Relaxed structures: V5Mo3

In V5Mo3, every V atom was replaced by Ti, Nb or Ta. Each began in the structure of V5Mo3, and the atoms and the lattice relaxed within its symmetry.

V5Mo3 (Cmmm), relaxed in PBEsol (our DFT code):
{"group": "Cmmm", "cell": {"a": 8.383, "b": 8.696, "c": 3.028}, "sites": [["Mo", "2b", 0, 0.5, 0], ["Mo", "4j", 0, 0.2446, 0.5], ["V", "2a", 0, 0, 0], ["V", "4e", 0.25, 0.25, 0], ["V", "4h", 0.2485, 0.5, 0.5]]}

V5Mo3 (Cmmm), relaxed in AM05 (VASP):
{"group": "Cmmm", "cell": {"a": 8.383, "b": 8.687, "c": 3.026}, "sites": [["Mo", "2b", 0, 0.5, 0], ["Mo", "4j", 0, 0.2447, 0.5], ["V", "2a", 0, 0, 0], ["V", "4e", 0.25, 0.25, 0], ["V", "4h", 0.2485, 0.5, 0.5]]}

V5Mo3 (Cmmm), relaxed in MS0 (VASP):
{"group": "Cmmm", "cell": {"a": 8.419, "b": 8.789, "c": 3.051}, "sites": [["Mo", "2b", 0, 0.5, 0], ["Mo", "4j", 0, 0.2444, 0.5], ["V", "2a", 0, 0, 0], ["V", "4e", 0.25, 0.25, 0], ["V", "4h", 0.2481, 0.5, 0.5]]}

V5Mo3 (Cmmm), relaxed in r2SCAN+SOC (our DFT code):
{"group": "Cmmm", "cell": {"a": 8.406, "b": 8.798, "c": 3.049}, "sites": [["Mo", "2b", 0, 0.5, 0], ["Mo", "4j", 0, 0.2443, 0.5], ["V", "2a", 0, 0, 0], ["V", "4e", 0.25, 0.25, 0], ["V", "4h", 0.2475, 0.5, 0.5]]}

V5Mo3 (Cmmm), relaxed in HSE06 (our DFT code):
{"group": "Cmmm", "cell": {"a": 8.254, "b": 8.882, "c": 3.031}, "sites": [["Mo", "2b", 0, 0.5, 0], ["Mo", "4j", 0, 0.2446, 0.5], ["V", "2a", 0, 0, 0], ["V", "4e", 0.25, 0.25, 0], ["V", "4h", 0.2482, 0.5, 0.5]]}

Ti5Mo3 (Cmmm), relaxed in PBEsol (our DFT code):
{"group": "Cmmm", "cell": {"a": 8.638, "b": 9.269, "c": 3.132}, "sites": [["Mo", "2b", 0, 0.5, 0], ["Mo", "4j", 0, 0.2493, 0.5], ["Ti", "2a", 0, 0, 0], ["Ti", "4e", 0.25, 0.25, 0], ["Ti", "4h", 0.233, 0.5, 0.5]]}

Ti5Mo3 (Cmmm), relaxed in r2SCAN+SOC (our DFT code):
{"group": "Cmmm", "cell": {"a": 8.729, "b": 9.346, "c": 3.169}, "sites": [["Mo", "2b", 0, 0.5, 0], ["Mo", "4j", 0, 0.2509, 0.5], ["Ti", "2a", 0, 0, 0], ["Ti", "4e", 0.25, 0.25, 0], ["Ti", "4h", 0.2308, 0.5, 0.5]]}

Ti5Mo3 (Cmmm), relaxed in HSE06 (our DFT code):
{"group": "Cmmm", "cell": {"a": 8.685, "b": 9.395, "c": 3.151}, "sites": [["Mo", "2b", 0, 0.5, 0], ["Mo", "4j", 0, 0.2521, 0.5], ["Ti", "2a", 0, 0, 0], ["Ti", "4e", 0.25, 0.25, 0], ["Ti", "4h", 0.2275, 0.5, 0.5]]}

Nb5Mo3 (Cmmm), relaxed in PBEsol (our DFT code):
{"group": "Cmmm", "cell": {"a": 9.036, "b": 9.133, "c": 3.209}, "sites": [["Mo", "2b", 0, 0.5, 0], ["Mo", "4j", 0, 0.2515, 0.5], ["Nb", "2a", 0, 0, 0], ["Nb", "4e", 0.25, 0.25, 0], ["Nb", "4h", 0.2452, 0.5, 0.5]]}

Nb5Mo3 (Cmmm), relaxed in r2SCAN+SOC (our DFT code):
{"group": "Cmmm", "cell": {"a": 9.083, "b": 9.243, "c": 3.234}, "sites": [["Mo", "2b", 0, 0.5, 0], ["Mo", "4j", 0, 0.251, 0.5], ["Nb", "2a", 0, 0, 0], ["Nb", "4e", 0.25, 0.25, 0], ["Nb", "4h", 0.2439, 0.5, 0.5]]}

Nb5Mo3 (Cmmm), relaxed in HSE06 (our DFT code):
{"group": "Cmmm", "cell": {"a": 9.002, "b": 9.25, "c": 3.217}, "sites": [["Mo", "2b", 0, 0.5, 0], ["Mo", "4j", 0, 0.2502, 0.5], ["Nb", "2a", 0, 0, 0], ["Nb", "4e", 0.25, 0.25, 0], ["Nb", "4h", 0.2425, 0.5, 0.5]]}

Ta5Mo3 (Cmmm), relaxed in PBEsol (our DFT code):
{"group": "Cmmm", "cell": {"a": 8.975, "b": 9.241, "c": 3.215}, "sites": [["Mo", "2b", 0, 0.5, 0], ["Mo", "4j", 0, 0.2491, 0.5], ["Ta", "2a", 0, 0, 0], ["Ta", "4e", 0.25, 0.25, 0], ["Ta", "4h", 0.2418, 0.5, 0.5]]}

Ta5Mo3 (Cmmm), relaxed in AM05 (VASP):
{"group": "Cmmm", "cell": {"a": 8.969, "b": 9.23, "c": 3.211}, "sites": [["Mo", "2b", 0, 0.5, 0], ["Mo", "4j", 0, 0.2491, 0.5], ["Ta", "2a", 0, 0, 0], ["Ta", "4e", 0.25, 0.25, 0], ["Ta", "4h", 0.2418, 0.5, 0.5]]}

Ta5Mo3 (Cmmm), relaxed in MS0 (VASP):
{"group": "Cmmm", "cell": {"a": 8.988, "b": 9.242, "c": 3.213}, "sites": [["Mo", "2b", 0, 0.5, 0], ["Mo", "4j", 0, 0.2491, 0.5], ["Ta", "2a", 0, 0, 0], ["Ta", "4e", 0.25, 0.25, 0], ["Ta", "4h", 0.2424, 0.5, 0.5]]}

Ta5Mo3 (Cmmm), relaxed in r2SCAN+SOC (our DFT code):
{"group": "Cmmm", "cell": {"a": 9.006, "b": 9.34, "c": 3.235}, "sites": [["Mo", "2b", 0, 0.5, 0], ["Mo", "4j", 0, 0.2481, 0.5], ["Ta", "2a", 0, 0, 0], ["Ta", "4e", 0.25, 0.25, 0], ["Ta", "4h", 0.2399, 0.5, 0.5]]}

Ta5Mo3 (Cmmm), relaxed in HSE06 (our DFT code):
{"group": "Cmmm", "cell": {"a": 8.968, "b": 9.379, "c": 3.226}, "sites": [["Mo", "2b", 0, 0.5, 0], ["Mo", "4j", 0, 0.2476, 0.5], ["Ta", "2a", 0, 0, 0], ["Ta", "4e", 0.25, 0.25, 0], ["Ta", "4h", 0.2377, 0.5, 0.5]]}

Nb5Mo3 (Cmmm), held on the lattice of V5Mo3, relaxed in r2SCAN (our DFT code):
{"group": "Cmmm", "cell": {"a": 8.41, "b": 8.795, "c": 3.048}, "sites": [["Mo", "2b", 0, 0.5, 0], ["Mo", "4j", 0, 0.2518, 0.5], ["Nb", "2a", 0, 0, 0], ["Nb", "4e", 0.25, 0.25, 0], ["Nb", "4h", 0.2479, 0.5, 0.5]]}

Nb5Mo3 (Cmmm), held on the lattice of V5Mo3, relaxed in PBEsol (our DFT code):
{"group": "Cmmm", "cell": {"a": 8.381, "b": 8.697, "c": 3.028}, "sites": [["Mo", "2b", 0, 0.5, 0], ["Mo", "4j", 0, 0.2518, 0.5], ["Nb", "2a", 0, 0, 0], ["Nb", "4e", 0.25, 0.25, 0], ["Nb", "4h", 0.2483, 0.5, 0.5]]}

Nb5Mo3 (Cmmm), held on the lattice of V5Mo3, relaxed in r2SCAN+SOC (our DFT code):
{"group": "Cmmm", "cell": {"a": 8.406, "b": 8.797, "c": 3.049}, "sites": [["Mo", "2b", 0, 0.5, 0], ["Mo", "4j", 0, 0.2518, 0.5], ["Nb", "2a", 0, 0, 0], ["Nb", "4e", 0.25, 0.25, 0], ["Nb", "4h", 0.2479, 0.5, 0.5]]}

Nb5Mo3 (Cmmm), held on the lattice of V5Mo3, relaxed in HSE06 (our DFT code):
{"group": "Cmmm", "cell": {"a": 8.257, "b": 8.881, "c": 3.031}, "sites": [["Mo", "2b", 0, 0.5, 0], ["Mo", "4j", 0, 0.2521, 0.5], ["Nb", "2a", 0, 0, 0], ["Nb", "4e", 0.25, 0.25, 0], ["Nb", "4h", 0.2479, 0.5, 0.5]]}
